KScAlTaO6 (P4mm)

This crystal was built from KLaAlTaO6 (P4mm) by replacing La by Sc.

Method
We optimised the atoms and lattice with plane-wave PBE in VASP, keeping the symmetry. For comparison we relaxed it with the machine-learned potential MACE-MPA-0.

Computing times, on virtual CPUs of a shared server
Method | k-points | One run
PBE (VASP) | 7×7×4 | 90 s on 1 CPU
MACE-MPA-0 | n/a | under 1 s on 1 CPU
One run is the wall time to compute the 10-atom cell from scratch, at fixed geometry with those k-points, plus any analysis of its bands, orbitals and charges, which differs between methods.

A machine-learned potential finds that this structure, once disturbed, distorts and gains at least 79 meV per atom.

Structure
{"space_group": "P4mm (No. 99)", "abc_angstrom": [3.907, 3.907, 7.746], "angles": [90, 90, 90], "sites": [["O", "2c", 0, 0.5, 0.992], ["O", "1a", 0, 0, 0.2619], ["O", "2c", 0, 0.5, 0.5353], ["O", "1a", 0, 0, 0.748], ["Al", "1a", 0, 0, 0.5024], ["K", "1b", 0.5, 0.5, 0.254], ["Sc", "1b", 0.5, 0.5, 0.6747], ["Ta", "1a", 0, 0, 0.0043]]}

Stability
At 0 K, MACE-MPA-0 finds it unstable, with imaginary vibration at the zone centre (down to 146i cm⁻¹).

Properties
Method | Band gap (eV) | Formation energy (eV/atom) | Volume per atom (Å³)
PBE | 2.09 | −2.757 | 11.82
MACE-MPA-0 | n/a | −2.894 | 11.88

In PBE the gap is indirect; the valence edge is mainly O p; the conduction edge is mainly Ta d and Sc d.